Relaxed structures: Hg2SnGeSb3P

Hydrostatic pressure was applied to Hg2SnGeSb3P. The atoms and the lattice relaxed at each pressure.

Hg2SnGeSb3P (P1), relaxed in PBEsol (VASP):
8
Lattice="-3.1967 3.1409 6.1809 3.0572 -3.1525 6.1149 3.1839 3.1397 -6.1869" pbc="T T T"
Sb 1.579 1.413 -1.614
Sn 3.192 3.041 0.009
Hg 6.055 0.131 0.072
Sb 1.455 4.664 1.567
Hg 3.278 0.106 2.943
Ge -0.12 3.024 2.991
Sb 1.511 1.595 4.516
P 1.539 -1.47 7.731

Hg2SnGeSb3P (P1), at 2 GPa, relaxed in PBEsol (VASP):
8
Lattice="-3.1724 3.1063 6.1118 3.0122 -3.1071 6.0299 3.1568 3.0915 -6.1123" pbc="T T T"
Sb 1.562 1.347 -1.574
Sn 3.123 3.017 0.003
Hg 5.914 0.124 0.065
Sb 1.431 4.645 1.547
Hg 3.296 0.085 2.895
Ge -0.095 2.999 2.959
Sb 1.501 1.538 4.437
P 1.504 -1.407 7.633

Hg2SnGeSb3P (P1), at 2 GPa, relaxed in r2SCAN (VASP):
8
Lattice="-3.1817 3.1254 6.1258 3.0404 -3.1323 6.0569 3.1688 3.1194 -6.1294" pbc="T T T"
Sb 1.586 1.386 -1.587
Sn 3.165 3.033 0.009
Hg 5.99 0.126 0.07
Sb 1.443 4.642 1.552
Hg 3.289 0.093 2.917
Ge -0.109 3.014 2.964
Sb 1.495 1.574 4.462
P 1.53 -1.428 7.662

Hg2SnGeSb3P (P1), at 4 GPa, relaxed in PBEsol (VASP):
8
Lattice="-3.2654 3.0337 6.0249 2.9437 -2.9517 5.8198 3.2174 2.9032 -5.9835" pbc="T T T"
Sb 1.63 0.908 -1.398
Hg 5.386 0.122 -0.039
Sn 2.896 2.97 -0.039
Hg 3.648 -0.08 2.795
Ge 0.087 2.984 2.894
Sb 1.515 1.235 4.208
Sb -1.846 1.878 7.441
P 1.371 -1.069 7.48

Hg2SnGeSb3P (P1), at 4 GPa, relaxed in r2SCAN (VASP):
8
Lattice="-3.1723 3.0946 6.0691 2.9957 -3.0827 5.9723 3.155 3.0646 -6.0634" pbc="T T T"
Sb 1.575 1.28 -1.527
Sn 3.079 3.018 0
Hg 5.795 0.107 0.054
Sb 1.421 4.66 1.532
Hg 3.369 0.059 2.87
Ge -0.064 3.003 2.935
Sb 1.488 1.486 4.366
P 1.49 -1.331 7.57
